K3NaSiCN4 (Cm)

This crystal was built from K2CN2 (C2/m) by replacing 50% of the C by Si in an ordered pattern, then replacing 25% of the K by Na in an ordered pattern.

Method
r2SCAN: meta-GGA DFT (our DFT code), gave the structure
HSE06: hybrid DFT (VASP), at the r2SCAN geometry

Computing times, on virtual CPUs of a shared Intel Xeon server
Method | k-points | One run
r2SCAN (our DFT code) | 5×5×5 | 4.4 min on 1 CPU
DD-r2SCANH (our DFT code) | 3×3×3 | 4.3 min on 1 CPU
HSE06 (VASP) | 3×3×3 | not given
One run is the wall time to compute the 10-atom cell from scratch, at fixed geometry with those k-points, plus any analysis of its bands, orbitals and charges, which differs between methods. One run of DD-r2SCANH (our DFT code) leaves out the run for its permittivity. Semilocal runs correct the energies, forces and stresses of HSE06 (VASP) for a coarse k-mesh, and a single run's time leaves them out.

A machine-learned potential finds that this structure, once disturbed, distorts and gains at least 6 meV per atom. The formation energy's elemental references include diamond-cubic C. The HSE06 k-mesh is coarse, which can put its gap about 0.05 eV off.

Structure
{"space_group": "Cm (No. 8)", "abc_angstrom": [11.877, 5.572, 5.728], "angles": [90, 94.14, 90], "sites": [["Si", "2a", 0.9955, 0, 0.0007], ["C", "2a", 0.5014, 0, 0.4844], ["N", "2a", 0.8624, 0, 0.0247], ["N", "2a", 0.4032, 0, 0.5426], ["N", "2a", 0.5993, 0, 0.4218], ["N", "2a", 0.1286, 0, 0.9736], ["Na", "2a", 0.659, 0, 0.0186], ["K", "2a", 0.1621, 0, 0.498], ["K", "2a", 0.8357, 0, 0.509], ["K", "2a", 0.3527, 0, 0.0265]]}

Stability
At 0 K, r2SCAN finds it unstable, with imaginary vibration at the zone centre (down to 41i cm⁻¹), though PBEsol in our DFT code finds no imaginary vibration at the zone centre.

Properties
Band gap (eV): r2SCAN gives 1.43, HSE06 gives 2.24
Formation energy (eV/atom): r2SCAN gives −0.375
Volume per atom (Å³): r2SCAN gives 18.90
Harmonic-mean electron mass (m_e): r2SCAN gives 0.642, HSE06 gives 0.612

In r2SCAN the gap is direct in this ordered cell; the valence edge is mainly N p. The hybrid DD-r2SCANH in our DFT code disagrees on the band gap, giving 3.77 eV.